Relaxed structures: GeBi2Te4

In GeBi2Te4, one Ge atom in 4 was replaced by Be or Rh. All runs used one cell of 28 atoms, in which the atoms and the lattice relaxed.

GeBi2Te4 (R-3m), relaxed in rev-vdW-DF2 (CP2K):
{"group": "R-3m", "cell": {"a": 4.416, "c": 41.996}, "sites": [["Bi", "6c", 0, 0, 0.4239], ["Ge", "3a", 0, 0, 0], ["Te", "6c", 0, 0, 0.1328], ["Te", "6c", 0, 0, 0.2932]]}

Be substituting for Ge in GeBi2Te4 (R-3m), 1 in 4, relaxed in r2SCAN+rVV10 (our DFT code):
28
Lattice="-4.3239 7.5889 0.0304 -4.3239 -7.5889 -0.0304 4.3239 -2.4744 13.9158" pbc="T T T"
Be -4.326 -6.41 0.426
Te -4.326 -2.6 1.633
Te -6.555 1.162 1.592
Te -2.097 1.162 1.592
Te -4.326 4.98 1.644
Bi -4.326 -5.076 3.702
Bi -6.494 -1.25 3.711
Bi -2.159 -1.25 3.711
Bi -4.326 2.647 3.724
Te -2.151 -3.832 5.437
Te -4.326 -0.05 5.412
Te -0.002 -0.047 5.472
Te -2.177 3.757 5.467
Te -2.135 -6.379 8.428
Te -4.326 -2.572 8.428
Te -0.002 -2.573 8.466
Te -2.193 1.21 8.459
Bi -0.002 2.481 10.092
Bi -2.168 -1.249 10.184
Bi 2.164 -1.249 10.184
Bi -0.002 -4.954 10.274
Te -2.169 -3.829 12.244
Te 2.164 -3.829 12.244
Te -0.002 -0.039 12.248
Te -0.002 -7.668 12.284
Ge -0.002 -2.583 13.699
Ge -2.203 -6.178 13.892
Ge 2.199 -6.178 13.892

Be substituting for Ge in GeBi2Te4 (R-3m), 1 in 4, relaxed in rVV10 (our DFT code):
28
Lattice="-4.4156 7.7784 0.0347 -4.4156 -7.7784 -0.0347 4.4156 -2.5279 13.8426" pbc="T T T"
Be -4.418 -6.563 0.431
Te -6.719 1.156 1.609
Te -2.116 1.156 1.609
Te -4.418 -2.684 1.682
Te -4.418 5.095 1.681
Bi -4.418 -5.19 3.765
Bi -6.64 -1.269 3.781
Bi -2.196 -1.269 3.781
Bi -4.418 2.713 3.759
Te -2.19 -3.934 5.511
Te -4.418 -0.044 5.493
Te -2.23 3.844 5.546
Te -0.002 -0.047 5.572
Te -2.174 -6.53 8.272
Te -4.418 -2.632 8.26
Te -0.002 -2.636 8.314
Te -2.246 1.248 8.306
Bi -2.213 -1.26 10.048
Bi 2.208 -1.26 10.048
Bi -0.002 2.573 9.953
Bi -0.002 -5.06 10.161
Te -2.223 -3.924 12.136
Te 2.218 -3.924 12.136
Te -0.002 -0.049 12.133
Te -0.002 -7.891 12.185
Ge -0.002 -2.6 13.624
Ge -2.239 -6.302 13.819
Ge 2.235 -6.302 13.819

Rh substituting for Ge in GeBi2Te4 (R-3m), 1 in 4, relaxed in r2SCAN+rVV10 (our DFT code):
{"group": "R-3m", "cell": {"a": 8.603, "c": 41.802}, "sites": [["Bi", "6c", 0, 0, 0.4222], ["Bi", "18h", 0.0028, 0.5014, 0.5784], ["Ge", "9e", 0, 0.5, 0], ["Rh", "3a", 0, 0, 0], ["Te", "6c", 0, 0, 0.1315], ["Te", "6c", 0, 0, 0.294], ["Te", "18h", 0.0027, 0.5013, 0.13], ["Te", "18h", 0.0235, 0.5118, 0.7027]]}

Rh substituting for Ge in GeBi2Te4 (R-3m), 1 in 4, relaxed in rVV10 (our DFT code):
{"group": "R-3m", "cell": {"a": 8.809, "c": 41.618}, "sites": [["Bi", "6c", 0, 0, 0.4238], ["Bi", "18h", 0.0027, 0.5014, 0.5763], ["Ge", "9e", 0, 0.5, 0], ["Rh", "3a", 0, 0, 0], ["Te", "6c", 0, 0, 0.1343], ["Te", "6c", 0, 0, 0.2927], ["Te", "18h", 0.0035, 0.5017, 0.1326], ["Te", "18h", 0.0256, 0.5128, 0.7036]]}

Rh substituting for Ge in GeBi2Te4 (R-3m), 1 in 4, relaxed in rev-vdW-DF2 (CP2K):
{"group": "R-3m", "cell": {"a": 8.78, "c": 41.74}, "sites": [["Bi", "6c", 0, 0, 0.4234], ["Bi", "18h", 0.0025, 0.5013, 0.5766], ["Ge", "9e", 0, 0.5, 0], ["Rh", "3a", 0, 0, 0], ["Te", "6c", 0, 0, 0.134], ["Te", "6c", 0, 0, 0.293], ["Te", "18h", 0.0035, 0.5018, 0.1323], ["Te", "18h", 0.0263, 0.5131, 0.7033]]}
